Relaxed structures: Sr3Co2O4Cl2

Films of Sr3Co2O4Cl2 with (101) faces were cut to different thicknesses. Each has the bulk's composition, and bare surfaces. The in-plane lattice was held at the bulk's, and all atoms relaxed.

Sr3Co2O4Cl2 (I4/mmm), spin-polarized, relaxed in PBEsol:
{"group": "I4/mmm", "cell": {"a": 3.863, "c": 22.518}, "sites": [["Cl", "4e", 0, 0, 0.2973], ["Co", "4e", 0, 0, 0.4322], ["O", "8g", 0, 0.5, 0.0755], ["Sr", "2a", 0, 0, 0], ["Sr", "4e", 0, 0, 0.15]]}

The (101) surface of Sr3Co2O4Cl2 (I4/mmm), 3.8 Å film, spin-polarized, relaxed in r2SCAN:
11
Lattice="3.9216 0 0 -1.9608 11.5029 0 0 0 16.2937" pbc="T T F"
O 0 1.008 6.174
Co 1.961 1.033 6.281
Cl 1.961 4.705 6.65
Sr 0 2.933 7.908
O 0 8.962 8.12
Sr 1.961 10.842 8.147
O 1.961 1.22 8.173
Sr 1.961 7.249 8.386
Cl 0 5.477 9.644
Co 0 9.149 10.013
O 1.961 9.174 10.119

The (101) surface of Sr3Co2O4Cl2 (I4/mmm), 3.8 Å film, spin-polarized, relaxed in PBEsol:
11
Lattice="3.8628 0 0 -1.9314 11.4217 0 0 0 16.2937" pbc="T T F"
O 0 0.991 6.189
Co 1.931 1.012 6.329
Cl 1.931 4.736 6.653
Sr 0 2.952 7.847
O 0 8.877 8.118
Sr 1.931 10.766 8.147
O 1.931 1.233 8.176
Sr 1.931 7.158 8.447
Cl 0 5.374 9.641
Co 0 9.098 9.965
O 1.931 9.12 10.104

The (101) surface of Sr3Co2O4Cl2 (I4/mmm), 7.6 Å film, spin-polarized, relaxed in r2SCAN:
22
Lattice="3.9216 0 0 -1.9608 11.5029 0 0 0 20.1045" pbc="T T F"
O 0 1.094 6.34
Co 1.961 1.112 6.401
Cl 1.961 4.501 6.869
Sr 1.961 7.344 7.869
O 0 8.919 7.945
Sr 1.961 10.748 8.154
O 1.961 0.969 8.309
Sr 0 2.744 8.312
Cl 0 6.029 9.592
O 1.961 8.778 9.892
Co 0 8.882 9.884
Co 1.961 0.639 10.22
O 0 0.743 10.212
Cl 1.961 3.493 10.512
Sr 1.961 6.778 11.793
O 0 8.553 11.795
Sr 1.961 10.276 11.95
O 1.961 0.602 12.16
Sr 0 2.178 12.235
Cl 0 5.021 13.236
Co 0 8.409 13.704
O 1.961 8.428 13.765

The (101) surface of Sr3Co2O4Cl2 (I4/mmm), 7.6 Å film, spin-polarized, relaxed in PBEsol:
22
Lattice="3.8628 0 0 -1.9314 11.4217 0 0 0 20.1045" pbc="T T F"
O 0 1.13 6.438
Co 1.931 1.128 6.571
Cl 1.931 4.496 6.868
Sr 1.931 7.259 7.877
O 0 8.839 7.986
Sr 1.931 10.664 8.174
O 1.931 0.97 8.419
Sr 0 2.832 8.355
Cl 0 5.866 9.517
Co 0 8.739 9.874
O 1.931 8.701 9.885
Co 1.931 0.716 10.23
O 0 0.753 10.219
Cl 1.931 3.589 10.588
Sr 1.931 6.623 11.75
O 0 8.484 11.686
Sr 1.931 10.212 11.93
O 1.931 0.615 12.118
Sr 0 2.196 12.228
Cl 0 4.959 13.237
Co 0 8.327 13.534
O 1.931 8.325 13.667

The (101) surface of Sr3Co2O4Cl2 (I4/mmm), 11.4 Å film, spin-polarized, relaxed in r2SCAN:
33
Lattice="3.9216 0 0 -1.9608 11.5029 0 0 0 23.9153" pbc="T T F"
O 0 1.137 6.326
Co 1.961 1.152 6.377
Cl 1.961 4.463 6.904
Sr 1.961 7.372 7.656
O 0 8.906 7.741
Sr 1.961 10.724 8.053
O 1.961 0.966 8.361
Sr 0 2.73 8.388
Cl 0 6.114 9.456
Co 0 8.717 9.763
O 1.961 8.754 9.807
Co 1.961 0.603 10.182
O 0 0.656 10.187
Cl 1.961 3.593 10.644
Sr 1.961 6.803 11.601
O 0 8.455 11.86
Sr 1.961 10.182 11.958
O 1.961 0.406 12.055
Sr 0 2.058 12.315
Cl 0 5.268 13.271
O 1.961 8.205 13.728
Co 0 8.258 13.734
O 0 0.107 14.108
Co 1.961 0.144 14.152
Cl 1.961 2.747 14.46
Sr 1.961 6.131 15.527
O 0 7.895 15.554
Sr 1.961 9.64 15.863
O 0 11.458 16.174
Sr 0 1.489 16.259
Cl 0 4.398 17.012
Co 0 7.709 17.538
O 1.961 7.724 17.589

The (101) surface of Sr3Co2O4Cl2 (I4/mmm), 11.4 Å film, spin-polarized, relaxed in PBEsol:
33
Lattice="3.8628 0 0 -1.9314 11.4217 0 0 0 23.9153" pbc="T T F"
O 0 1.153 6.493
Co 1.931 1.147 6.626
Cl 1.931 4.438 6.952
Sr 1.931 7.273 7.823
O 0 8.844 7.952
Sr 1.931 10.636 8.145
O 1.931 0.929 8.469
Sr 0 2.769 8.473
Cl 0 5.89 9.483
O 1.931 8.665 9.846
Co 0 8.811 9.874
Co 1.931 0.497 10.267
O 0 0.636 10.258
Cl 1.931 3.504 10.697
Sr 1.931 6.751 11.561
O 0 8.419 11.753
Sr 1.931 10.11 11.958
O 1.931 0.38 12.163
Sr 0 2.048 12.355
Cl 0 5.295 13.218
Co 0 8.302 13.649
O 1.931 8.162 13.657
Co 0 11.409 14.041
O 0 0.134 14.07
Cl 1.931 2.909 14.432
Sr 1.931 6.029 15.443
O 0 7.87 15.446
Sr 1.931 9.585 15.77
O 0 11.376 15.963
Sr 0 1.526 16.093
Cl 0 4.361 16.963
Co 0 7.651 17.29
O 1.931 7.645 17.422
